Computed properties of Cd3HgZn2Te6 (P1)

This crystal was modelled from Cd2ZnTe3 (Imm2; itself made from CdTe by substitution) by rearranging the Zn and Cd atoms into a pattern of space group Cc, then replacing 25% of the Cd by Hg in an ordered pattern.

Structure relaxed by PBEsol in a DFT program. Relaxed separately: the machine-learned potential PET-MAD-S 1.6.

Computing times, on virtual CPUs of a shared Intel Xeon (Granite Rapids) server
Method | k-points | One run
PBEsol | 4×4×3 | 4.3 min on 2 CPUs
PET-MAD-S 1.6 | n/a | under 1 s on 1 CPU
One run is the wall time to compute the 12-atom cell from scratch, at fixed geometry with those k-points, plus any analysis of its bands, orbitals and charges, which differs between methods.

Spin-orbit coupling is left out of the properties listed below, though the crystal holds Hg and Te.

Band gap (eV): PBEsol gives 0.50
Formation energy (eV/atom): PBEsol gives −0.344, PET-MAD-S 1.6 gives −0.522
Volume per atom (Å³): PBEsol gives 31.94, PET-MAD-S 1.6 gives 32.82
Bulk modulus (GPa): PET-MAD-S 1.6 gives 41
Harmonic-mean electron mass (m_e): PBEsol gives 0.044
Harmonic-mean hole mass (m_e): PBEsol gives 0.11

In PBEsol the gap is direct in this ordered cell; the valence edge is mainly Te p.

At 0 K, PET-MAD-S 1.6 finds no imaginary vibration at the zone centre.

The crystal is triclinic (P1). Its primitive cell in extended XYZ format, in Å:
12
Lattice="-3.1669 -2.2393 -6.7457 -3.1663 -2.2541 6.7408 -6.3281 4.4862 0.0045" pbc="T T T"
Zn -6.324 -0.002 -6.695
Zn -9.496 2.24 -4.541
Hg -3.18 -2.254 -0.018
Cd -6.338 -0.011 2.263
Cd -6.325 0.001 -2.302
Cd -3.163 -2.247 4.546
Te -4.719 -0.103 -4.607
Te -7.861 2.342 2.267
Te -4.827 0.001 4.627
Te -7.99 2.25 -2.384
Te -11.056 -0.12 0.111
Te -4.706 0.111 -0.012

Zn has 4 Te at 2.63 to 2.65 Å; Cd has 4 Te at 2.80 to 2.81 Å; Hg has 4 Te at 2.81 to 2.82 Å.